Relaxed structures: SiO2

Biaxial strain was applied to SiO2 in the (100) plane. Positive strain is tensile. The atoms and the rest of the lattice relaxed, so that the only stress is the imposed one.

SiO2 (C2221), -2% biaxial strain in the (100) plane, relaxed in HSE06:
{"group": "C222_1", "cell": {"a": 4.98, "b": 8.68, "c": 8.181}, "sites": [["O", "4a", 0.1924, 0, 0.5], ["O", "4b", 0, 0.156, 0.75], ["O", "8c", 0.1665, 0.2152, 0.047], ["Si", "8c", 0.088, 0.1651, 0.5625]]}

SiO2 (C2221), -2% biaxial strain in the (100) plane, relaxed in PBEsol:
{"group": "C222_1", "cell": {"a": 4.942, "b": 8.664, "c": 8.156}, "sites": [["O", "4a", 0.2124, 0, 0.5], ["O", "4b", 0, 0.1533, 0.75], ["O", "8c", 0.1577, 0.212, 0.0523], ["Si", "8c", 0.097, 0.1645, 0.5626]]}

SiO2 (C2221), -2% biaxial strain in the (100) plane, relaxed in r2SCAN:
{"group": "C222_1", "cell": {"a": 4.89, "b": 8.641, "c": 8.046}, "sites": [["O", "4a", 0.2234, 0, 0.5], ["O", "4b", 0, 0.1522, 0.75], ["O", "8c", 0.1452, 0.2132, 0.0561], ["Si", "8c", 0.1066, 0.1642, 0.5627]]}

SiO2 (C2221), -1% biaxial strain in the (100) plane, relaxed in HSE06:
{"group": "C222_1", "cell": {"a": 5.002, "b": 8.769, "c": 8.264}, "sites": [["O", "4a", 0.1745, 0, 0.5], ["O", "4b", 0, 0.1569, 0.75], ["O", "8c", 0.1767, 0.2175, 0.0424], ["Si", "8c", 0.0785, 0.1649, 0.5626]]}

SiO2 (C2221), -1% biaxial strain in the (100) plane, relaxed in PBEsol:
{"group": "C222_1", "cell": {"a": 4.964, "b": 8.752, "c": 8.239}, "sites": [["O", "4a", 0.1957, 0, 0.5], ["O", "4b", 0, 0.1543, 0.75], ["O", "8c", 0.167, 0.2142, 0.048], ["Si", "8c", 0.0882, 0.1644, 0.5627]]}

SiO2 (C2221), -1% biaxial strain in the (100) plane, relaxed in r2SCAN:
{"group": "C222_1", "cell": {"a": 4.909, "b": 8.729, "c": 8.128}, "sites": [["O", "4a", 0.208, 0, 0.5], ["O", "4b", 0, 0.1531, 0.75], ["O", "8c", 0.1528, 0.2156, 0.0525], ["Si", "8c", 0.0989, 0.164, 0.5628]]}

SiO2 (C2221), +1% biaxial strain in the (100) plane, relaxed in HSE06:
{"group": "C222_1", "cell": {"a": 5.058, "b": 8.946, "c": 8.431}, "sites": [["O", "4a", 0.1308, 0, 0.5], ["O", "4b", 0, 0.1591, 0.75], ["O", "8c", 0.2024, 0.223, 0.0307], ["Si", "8c", 0.0552, 0.1646, 0.5627]]}

SiO2 (C2221), +1% biaxial strain in the (100) plane, relaxed in PBEsol:
{"group": "C222_1", "cell": {"a": 5.021, "b": 8.929, "c": 8.406}, "sites": [["O", "4a", 0.1562, 0, 0.5], ["O", "4b", 0, 0.1567, 0.75], ["O", "8c", 0.1897, 0.2192, 0.0377], ["Si", "8c", 0.0673, 0.1641, 0.5628]]}

SiO2 (C2221), +1% biaxial strain in the (100) plane, relaxed in r2SCAN:
{"group": "C222_1", "cell": {"a": 4.962, "b": 8.906, "c": 8.293}, "sites": [["O", "4a", 0.1719, 0, 0.5], ["O", "4b", 0, 0.1555, 0.75], ["O", "8c", 0.1709, 0.2208, 0.0439], ["Si", "8c", 0.0809, 0.1638, 0.5629]]}

SiO2 (C2221), +2% biaxial strain in the (100) plane, relaxed in HSE06:
{"group": "C222_1", "cell": {"a": 5.092, "b": 9.035, "c": 8.515}, "sites": [["O", "4a", 0.1008, 0, 0.5], ["O", "4b", 0, 0.1604, 0.75], ["O", "8c", 0.2235, 0.2256, 0.0214], ["Si", "8c", 0.0377, 0.1646, 0.5628]]}

SiO2 (C2221), +2% biaxial strain in the (100) plane, relaxed in PBEsol:
{"group": "C222_1", "cell": {"a": 5.05, "b": 9.017, "c": 8.489}, "sites": [["O", "4a", 0.1334, 0, 0.5], ["O", "4b", 0, 0.1579, 0.75], ["O", "8c", 0.2023, 0.2222, 0.0317], ["Si", "8c", 0.0557, 0.1641, 0.5629]]}

SiO2 (C2221), +2% biaxial strain in the (100) plane, relaxed in r2SCAN:
{"group": "C222_1", "cell": {"a": 4.995, "b": 8.994, "c": 8.375}, "sites": [["O", "4a", 0.1502, 0, 0.5], ["O", "4b", 0, 0.1568, 0.75], ["O", "8c", 0.1818, 0.2239, 0.0386], ["Si", "8c", 0.0701, 0.1638, 0.5629]]}

SiO2 (C2221), +2% biaxial strain in the (100) plane, other dimensions held, relaxed in HSE06:
{"group": "C222_1", "cell": {"a": 5.03, "b": 9.035, "c": 8.515}, "sites": [["O", "4a", 0.1151, 0, 0.5], ["O", "4b", 0, 0.1583, 0.75], ["O", "8c", 0.2174, 0.2231, 0.0252], ["Si", "8c", 0.0443, 0.1638, 0.5631]]}

SiO2 (C2221), +2% biaxial strain in the (100) plane, other dimensions held, relaxed in PBEsol:
{"group": "C222_1", "cell": {"a": 4.99, "b": 9.017, "c": 8.489}, "sites": [["O", "4a", 0.1438, 0, 0.5], ["O", "4b", 0, 0.1558, 0.75], ["O", "8c", 0.2005, 0.2195, 0.0339], ["Si", "8c", 0.0592, 0.1633, 0.5632]]}

SiO2 (C2221), +2% biaxial strain in the (100) plane, other dimensions held, relaxed in r2SCAN:
{"group": "C222_1", "cell": {"a": 4.934, "b": 8.994, "c": 8.375}, "sites": [["O", "4a", 0.1609, 0, 0.5], ["O", "4b", 0, 0.1547, 0.75], ["O", "8c", 0.1785, 0.2217, 0.041], ["Si", "8c", 0.0744, 0.163, 0.5633]]}
